Relaxed structures: Al6PAs5

Hydrostatic pressure was applied to Al6PAs5. The atoms and the lattice relaxed at each pressure.

Al6PAs5 (P-4m2), relaxed in TM (VASP):
{"group": "P-4m2", "cell": {"a": 3.976, "c": 16.855}, "sites": [["Al", "2g", 0, 0.5, 0.0783], ["Al", "2g", 0, 0.5, 0.4156], ["Al", "2g", 0, 0.5, 0.7532], ["As", "1d", 0, 0, 0.5], ["As", "2e", 0, 0, 0.1625], ["As", "2f", 0.5, 0.5, 0.3312], ["P", "1b", 0.5, 0.5, 0]]}

Al6PAs5 (P-4m2), at 1 GPa, relaxed in r2SCAN (VASP):
{"group": "P-4m2", "cell": {"a": 3.974, "c": 16.848}, "sites": [["Al", "2g", 0, 0.5, 0.0785], ["Al", "2g", 0, 0.5, 0.4157], ["Al", "2g", 0, 0.5, 0.753], ["As", "1d", 0, 0, 0.5], ["As", "2e", 0, 0, 0.1627], ["As", "2f", 0.5, 0.5, 0.3313], ["P", "1b", 0.5, 0.5, 0]]}

Al6PAs5 (P-4m2), at 1 GPa, relaxed in PBEsol (VASP):
{"group": "P-4m2", "cell": {"a": 3.976, "c": 16.85}, "sites": [["Al", "2g", 0, 0.5, 0.0783], ["Al", "2g", 0, 0.5, 0.4156], ["Al", "2g", 0, 0.5, 0.7532], ["As", "1d", 0, 0, 0.5], ["As", "2e", 0, 0, 0.1625], ["As", "2f", 0.5, 0.5, 0.3312], ["P", "1b", 0.5, 0.5, 0]]}

Al6PAs5 (P-4m2), at 1 GPa, relaxed in TM (VASP):
{"group": "P-4m2", "cell": {"a": 3.96, "c": 16.785}, "sites": [["Al", "2g", 0, 0.5, 0.0783], ["Al", "2g", 0, 0.5, 0.4156], ["Al", "2g", 0, 0.5, 0.7532], ["As", "1d", 0, 0, 0.5], ["As", "2e", 0, 0, 0.1625], ["As", "2f", 0.5, 0.5, 0.3312], ["P", "1b", 0.5, 0.5, 0]]}

Al6PAs5 (P-4m2), at 2 GPa, relaxed in r2SCAN (VASP):
{"group": "P-4m2", "cell": {"a": 3.958, "c": 16.782}, "sites": [["Al", "2g", 0, 0.5, 0.0785], ["Al", "2g", 0, 0.5, 0.4157], ["Al", "2g", 0, 0.5, 0.753], ["As", "1d", 0, 0, 0.5], ["As", "2e", 0, 0, 0.1627], ["As", "2f", 0.5, 0.5, 0.3313], ["P", "1b", 0.5, 0.5, 0]]}

Al6PAs5 (P-4m2), at 2 GPa, relaxed in PBEsol (VASP):
{"group": "P-4m2", "cell": {"a": 3.96, "c": 16.78}, "sites": [["Al", "2g", 0, 0.5, 0.0782], ["Al", "2g", 0, 0.5, 0.4156], ["Al", "2g", 0, 0.5, 0.7532], ["As", "1d", 0, 0, 0.5], ["As", "2e", 0, 0, 0.1625], ["As", "2f", 0.5, 0.5, 0.3312], ["P", "1b", 0.5, 0.5, 0]]}

Al6PAs5 (P-4m2), at 2 GPa, relaxed in TM (VASP):
{"group": "P-4m2", "cell": {"a": 3.945, "c": 16.719}, "sites": [["Al", "2g", 0, 0.5, 0.0782], ["Al", "2g", 0, 0.5, 0.4156], ["Al", "2g", 0, 0.5, 0.7532], ["As", "1d", 0, 0, 0.5], ["As", "2e", 0, 0, 0.1625], ["As", "2f", 0.5, 0.5, 0.3312], ["P", "1b", 0.5, 0.5, 0]]}

Al6PAs5 (P-4m2), at 3 GPa, relaxed in r2SCAN (VASP):
{"group": "P-4m2", "cell": {"a": 3.944, "c": 16.718}, "sites": [["Al", "2g", 0, 0.5, 0.0785], ["Al", "2g", 0, 0.5, 0.4157], ["Al", "2g", 0, 0.5, 0.753], ["As", "1d", 0, 0, 0.5], ["As", "2e", 0, 0, 0.1627], ["As", "2f", 0.5, 0.5, 0.3313], ["P", "1b", 0.5, 0.5, 0]]}

Al6PAs5 (P-4m2), at 3 GPa, relaxed in PBEsol (VASP):
{"group": "P-4m2", "cell": {"a": 3.944, "c": 16.714}, "sites": [["Al", "2g", 0, 0.5, 0.0782], ["Al", "2g", 0, 0.5, 0.4156], ["Al", "2g", 0, 0.5, 0.7532], ["As", "1d", 0, 0, 0.5], ["As", "2e", 0, 0, 0.1625], ["As", "2f", 0.5, 0.5, 0.3312], ["P", "1b", 0.5, 0.5, 0]]}

Al6PAs5 (P-4m2), at 3 GPa, relaxed in TM (VASP):
{"group": "P-4m2", "cell": {"a": 3.93, "c": 16.657}, "sites": [["Al", "2g", 0, 0.5, 0.0782], ["Al", "2g", 0, 0.5, 0.4156], ["Al", "2g", 0, 0.5, 0.7532], ["As", "1d", 0, 0, 0.5], ["As", "2e", 0, 0, 0.1625], ["As", "2f", 0.5, 0.5, 0.3312], ["P", "1b", 0.5, 0.5, 0]]}

Al6PAs5 (P-4m2), at 4 GPa, relaxed in r2SCAN (VASP):
{"group": "P-4m2", "cell": {"a": 3.929, "c": 16.658}, "sites": [["Al", "2g", 0, 0.5, 0.0785], ["Al", "2g", 0, 0.5, 0.4157], ["Al", "2g", 0, 0.5, 0.753], ["As", "1d", 0, 0, 0.5], ["As", "2e", 0, 0, 0.1627], ["As", "2f", 0.5, 0.5, 0.3313], ["P", "1b", 0.5, 0.5, 0]]}

Al6PAs5 (P-4m2), at 4 GPa, relaxed in PBEsol (VASP):
{"group": "P-4m2", "cell": {"a": 3.93, "c": 16.65}, "sites": [["Al", "2g", 0, 0.5, 0.0782], ["Al", "2g", 0, 0.5, 0.4156], ["Al", "2g", 0, 0.5, 0.7532], ["As", "1d", 0, 0, 0.5], ["As", "2e", 0, 0, 0.1625], ["As", "2f", 0.5, 0.5, 0.3312], ["P", "1b", 0.5, 0.5, 0]]}

Al6PAs5 (P-4m2), at 4 GPa, relaxed in TM (VASP):
{"group": "P-4m2", "cell": {"a": 3.916, "c": 16.597}, "sites": [["Al", "2g", 0, 0.5, 0.0782], ["Al", "2g", 0, 0.5, 0.4156], ["Al", "2g", 0, 0.5, 0.7532], ["As", "1d", 0, 0, 0.5], ["As", "2e", 0, 0, 0.1625], ["As", "2f", 0.5, 0.5, 0.3312], ["P", "1b", 0.5, 0.5, 0]]}
